Relaxed structures: Nb5S2

One point defect at a time was put into Nb5S2: S vacancy; Nb vacancy (13-fold site); S-on-Nb antisite (13-fold site). The perfect cell has 28 atoms. Its lattice was held, and the atoms relaxed.

Nb5S2 (P-1), relaxed in r2SCAN:
{"group": "P-1", "cell": {"a": 5.571, "b": 5.973, "c": 7.475, "alpha": 94.9, "beta": 111.88, "gamma": 90.0}, "sites": [["Nb", "2i", 0.0934, 0.25, 0.0001], ["Nb", "2i", 0.0937, 0.7767, 0.4493], ["Nb", "2i", 0.3321, 0.582, 0.815], ["Nb", "2i", 0.3553, 0.2771, 0.4495], ["Nb", "2i", 0.4828, 0.0819, 0.8147], ["S", "2i", 0.06, 0.9146, 0.7736], ["S", "2i", 0.2863, 0.5856, 0.2263]]}

Nb5S2 (P-1), relaxed in PBEsol:
{"group": "P-1", "cell": {"a": 5.487, "b": 5.952, "c": 7.409, "alpha": 95.15, "beta": 111.73, "gamma": 90.0}, "sites": [["Nb", "2i", 0.0929, 0.25, 0], ["Nb", "2i", 0.0941, 0.7787, 0.447], ["Nb", "2i", 0.3282, 0.5822, 0.8148], ["Nb", "2i", 0.3527, 0.2789, 0.4472], ["Nb", "2i", 0.4865, 0.0819, 0.8145], ["S", "2i", 0.061, 0.9164, 0.7733], ["S", "2i", 0.2878, 0.5838, 0.2266]]}

A neutral S vacancy in Nb5S2 (P-1), 28-atom cell, relaxed in r2SCAN:
27
Lattice="-6.9367 2.7857 -0.013 0.5604 5.5715 -5.9466 0.5604 -5.5715 -5.9466" pbc="T T T"
Nb -2.064 0.713 -10.627
Nb -5.847 3.292 -10.37
S -0.654 -0.889 -9.36
Nb -4.716 0.452 -9.41
Nb -0.561 2.335 -8.433
Nb -2.388 -0.637 -7.58
Nb -2.421 4.887 -7.582
Nb -3.328 2.216 -7.368
Nb -6.23 2.277 -7.368
Nb -5.015 5.024 -6.555
Nb -5.049 -0.422 -6.466
S -0.981 1.067 -6.395
Nb -0.802 -2.355 -5.453
S -4.86 7.271 -5.513
Nb -0.756 3.309 -5.437
S -4.893 1.756 -5.304
Nb -2.725 0.702 -4.633
Nb -3.45 -2.088 -4.369
Nb 0.402 0.539 -4.431
Nb -3.372 3.545 -4.355
S -1.272 -0.977 -3.472
Nb -5.37 0.111 -3.404
Nb -1.054 2.403 -2.504
S -5.091 3.747 -2.496
Nb -6.769 2.256 -1.546
Nb -3.661 2.075 -1.384
S -1.42 0.992 -0.509

A neutral S vacancy in Nb5S2 (P-1), 28-atom cell, relaxed in PBEsol:
27
Lattice="-6.8829 2.7433 0.0047 0.5712 5.4866 -5.9247 0.5712 -5.4866 -5.9247" pbc="T T T"
Nb -2.012 0.701 -10.578
Nb -5.78 3.258 -10.298
Nb -4.675 0.457 -9.355
S -0.622 -0.903 -9.33
Nb -0.52 2.288 -8.406
Nb -2.34 -0.627 -7.571
Nb -2.363 4.823 -7.548
Nb -6.174 2.228 -7.334
Nb -3.253 2.163 -7.314
Nb -4.972 4.928 -6.526
Nb -4.997 -0.442 -6.42
S -0.956 1.04 -6.378
S -4.808 7.157 -5.469
Nb -0.799 -2.297 -5.434
Nb -0.726 3.258 -5.422
S -4.824 1.745 -5.326
Nb -2.672 0.689 -4.622
Nb 0.415 0.513 -4.424
Nb -3.442 -2.049 -4.305
Nb -3.352 3.479 -4.312
S -1.254 -0.963 -3.447
Nb -5.302 0.213 -3.397
Nb -1.049 2.327 -2.483
S -5.051 3.697 -2.483
Nb -6.714 2.223 -1.512
Nb -3.651 2.054 -1.338
S -1.412 0.975 -0.476

A neutral Nb vacancy (13-fold site) in Nb5S2 (P-1), 28-atom cell, relaxed in r2SCAN:
27
Lattice="-6.9367 2.7857 -0.013 0.5604 5.5715 -5.9466 0.5604 -5.5715 -5.9466" pbc="T T T"
Nb -2.085 0.757 -10.544
Nb -5.896 3.283 -10.405
S -0.663 -0.993 -9.477
Nb -4.7 0.415 -9.407
Nb -0.373 2.377 -8.452
S -4.707 3.961 -8.189
Nb -2.398 -0.769 -7.595
Nb -2.442 4.886 -7.635
Nb 0.685 -0.631 -7.452
Nb -3.096 2.059 -7.366
S -0.941 0.981 -6.493
Nb -5.042 -0.418 -6.413
S -4.818 1.906 -5.486
Nb -0.637 3.247 -5.493
S -4.925 7.117 -5.526
Nb -0.833 -2.359 -5.407
Nb -2.689 0.739 -4.684
Nb 0.374 0.502 -4.458
Nb -3.589 -2.132 -4.265
Nb -3.39 3.503 -4.264
S -1.312 -0.937 -3.457
Nb -5.269 0.482 -3.501
Nb -1.07 2.341 -2.519
S -5.153 3.756 -2.486
Nb 0.127 -0.524 -1.507
Nb -3.683 2.104 -1.297
S -1.476 1.003 -0.507

A neutral Nb vacancy (13-fold site) in Nb5S2 (P-1), 28-atom cell, relaxed in PBEsol:
27
Lattice="-6.8829 2.7433 0.0047 0.5712 5.4866 -5.9247 0.5712 -5.4866 -5.9247" pbc="T T T"
Nb -2.023 0.726 -10.511
Nb -5.822 3.232 -10.344
S -0.624 -0.998 -9.421
Nb -4.658 0.429 -9.349
Nb -0.356 2.311 -8.416
S -4.651 3.911 -8.148
Nb -2.34 -0.726 -7.591
Nb -2.397 4.829 -7.587
Nb 0.699 -0.605 -7.423
Nb -3.07 2.037 -7.323
Nb -4.985 -0.435 -6.388
S -0.927 0.971 -6.45
S -4.768 1.858 -5.468
Nb -0.654 3.225 -5.49
S -4.867 6.993 -5.497
Nb -0.805 -2.302 -5.389
Nb -2.645 0.704 -4.67
Nb 0.395 0.5 -4.443
Nb -3.36 3.436 -4.251
Nb -3.56 -2.113 -4.207
Nb -5.221 0.488 -3.479
S -1.289 -0.93 -3.431
Nb -1.067 2.278 -2.501
S -5.087 3.699 -2.479
Nb 0.143 -0.502 -1.505
Nb -3.663 2.096 -1.256
S -1.464 0.985 -0.481

A neutral S-on-Nb antisite (13-fold site) in Nb5S2 (P-1), 28-atom cell, relaxed in r2SCAN:
28
Lattice="-6.9367 2.7857 -0.013 0.5604 5.5715 -5.9466 0.5604 -5.5715 -5.9466" pbc="T T T"
S -4.148 2.219 -11.483
Nb -2.173 0.872 -10.566
Nb 0.894 0.518 -10.458
S -0.714 -1.016 -9.627
Nb -4.691 0.55 -9.492
Nb -0.449 2.372 -8.431
S -4.804 3.849 -8.376
Nb -2.372 -0.736 -7.721
Nb 0.642 -0.691 -7.52
Nb -3.126 2.013 -7.347
Nb -2.764 4.812 -7.315
S -0.982 0.878 -6.533
Nb -4.929 -0.532 -6.426
S -4.891 4.946 -5.688
Nb -0.719 -2.424 -5.477
S -4.834 1.743 -5.545
Nb -0.599 3.072 -5.51
Nb -2.67 0.73 -4.612
Nb -6.479 3.271 -4.572
Nb -3.401 3.439 -4.345
Nb -3.447 -1.967 -4.058
S -1.239 -0.978 -3.506
Nb -5.339 0.498 -3.477
S -5.187 3.814 -2.553
Nb -0.91 2.364 -2.516
Nb 0.103 -0.489 -1.506
Nb -3.635 2.168 -1.407
S -1.621 0.922 -0.61

A neutral S-on-Nb antisite (13-fold site) in Nb5S2 (P-1), 28-atom cell, relaxed in PBEsol:
28
Lattice="-6.8829 2.7433 0.0047 0.5712 5.4866 -5.9247 0.5712 -5.4866 -5.9247" pbc="T T T"
S -4.086 2.19 -11.437
Nb -2.12 0.836 -10.527
Nb 0.926 0.525 -10.403
S -0.669 -1.021 -9.583
Nb -4.649 0.522 -9.43
Nb -0.399 2.315 -8.41
S -4.768 3.835 -8.287
Nb -2.311 -0.714 -7.72
Nb 0.664 -0.67 -7.492
Nb -3.09 1.992 -7.314
Nb -2.698 4.756 -7.266
S -0.956 0.869 -6.51
Nb -4.886 -0.559 -6.392
S -4.842 4.889 -5.663
S -4.776 1.703 -5.535
Nb -0.558 3.042 -5.506
Nb -0.746 -2.323 -5.447
Nb -2.61 0.668 -4.666
Nb -6.406 3.217 -4.545
Nb -3.373 3.377 -4.332
Nb -3.458 -1.975 -3.963
Nb -5.26 0.511 -3.463
S -1.265 -0.947 -3.438
Nb -0.926 2.289 -2.513
S -5.124 3.731 -2.544
Nb 0.102 -0.477 -1.495
Nb -3.61 2.137 -1.388
S -1.586 0.946 -0.559
